Relaxed structures: Y4Ru2Ag

The outermost plane of Y on both faces of a (0001) film of Y4Ru2Ag was replaced by La, Gd or Er. The film has 7 atoms in its cell. They relaxed, at the in-plane lattice that an earlier step gave it.

A (0001) film of Y4Ru2Ag, about 8 Å thick (on the ordered crystal's own axes), relaxed in PBEsol:
7
Lattice="4.8335 0 0 -2.4167 4.1859 0 0 0 19.0006" pbc="T T F"
Y 0 2.791 6.5
Ru 0 0 7.624
Y 2.417 1.395 8.47
Ag 0 2.791 9.5
Y 0 0 10.53
Ru 2.417 1.395 11.377
Y 0 2.791 12.5

A (0001) film of Y4Ru2Ag, about 8 Å thick (on the ordered crystal's own axes), with La for the outermost Y, relaxed in PBEsol:
7
Lattice="4.8335 0 0 -2.4167 4.1859 0 0 0 19.0006" pbc="T T F"
La 0 2.791 6.345
Ru 0 0 7.579
Y 2.417 1.395 8.484
Ag 0 2.791 9.5
Y 0 0 10.517
Ru 2.417 1.395 11.422
La 0 2.791 12.655

A (0001) film of Y4Ru2Ag, about 8 Å thick (on the ordered crystal's own axes), with Gd for the outermost Y, spin-polarized, relaxed in PBEsol:
7
Lattice="4.8335 0 0 -2.4167 4.1859 0 0 0 19.0006" pbc="T T F"
Gd 0 2.791 6.471
Ru 0 0 7.61
Y 2.417 1.395 8.475
Ag 0 2.791 9.5
Y 0 0 10.526
Ru 2.417 1.395 11.391
Gd 0 2.791 12.53

A (0001) film of Y4Ru2Ag, about 8 Å thick (on the ordered crystal's own axes), with Er for the outermost Y, spin-polarized, relaxed in PBEsol:
7
Lattice="4.8335 0 0 -2.4167 4.1859 0 0 0 19.0006" pbc="T T F"
Er 0 2.791 6.467
Ru 0 0 7.667
Y 2.417 1.395 8.473
Ag 0 2.791 9.5
Y 0 0 10.528
Ru 2.417 1.395 11.333
Er 0 2.791 12.533
